Computed properties of BaSr3O3 (R3m)

BaSr3O3 was built from Ba4O3 (P-43m) by replacing 75% of the Ba by Sr in an ordered pattern.

Structure relaxed by r2SCAN in the program VASP. Also run on that structure: G0W0@HSE06 (VASP). Relaxed separately: PBEsol (VASP).

Computing times, on virtual CPUs of a shared AMD EPYC server
Method | k-points | One run
r2SCAN (VASP) | 5×5×5 | not given
PBEsol (VASP) | 5×5×5 | not given
SCAN (GPAW) | 5×5×5 | 7.3 min on 2 CPUs
HSE06 (Quantum ESPRESSO) | 3×3×3 | not given
G0W0@HSE06 (VASP) | 2×2×2 | not given
evGW@r2SCAN (VASP) | 2×2×2 | not given
One run is the wall time to compute the 7-atom cell from scratch, at fixed geometry with those k-points, plus any analysis of its bands, orbitals and charges, which differs between methods.

The G0W0@HSE06 gap is rough, as its basis and k-mesh aren't fully converged.

The crystal is trigonal (R3m). Its primitive cell in fractional coordinates:
a, b, c = 5.796, 5.796, 5.796 Å; α, β, γ = 89.42°, 90.58°, 89.42°
O 0.0106 0.5059 0.4941
O 0.4941 0.9894 0.4941
O 0.4941 0.5059 0.0106
Sr 0.2651 0.2657 0.2651
Sr 0.2651 0.7349 0.7343
Sr 0.7343 0.7349 0.2651
Ba 0.7369 0.2631 0.7369

Ba has 3 O at 2.55 Å; Sr has 3 O at 2.43 to 2.44 Å.

Band gap (eV): r2SCAN gives 0.59, G0W0@HSE06 gives 1.02, PBEsol gives 0.37
Formation energy (eV/atom): r2SCAN gives −2.346, PBEsol gives −2.224
Volume per atom (Å³): r2SCAN gives 27.81, PBEsol gives 27.02
Bulk modulus (GPa): r2SCAN gives 41, PBEsol gives 41
Harmonic-mean electron mass (m_e): r2SCAN gives 0.382, PBEsol gives 0.303
Harmonic-mean hole mass (m_e): r2SCAN gives 1.26, PBEsol gives 1.10

In r2SCAN the gap is indirect. evGW@r2SCAN tends to overestimate gaps. The self-consistent evGW@r2SCAN in the program VASP gives a band gap of 0.94 eV.

At 0 K, PBEsol finds no imaginary vibration at the zone centre. Its r2SCAN energy of mixing from Ba4O3 and Sr4O3 in the P-43m structure is +8 meV/atom.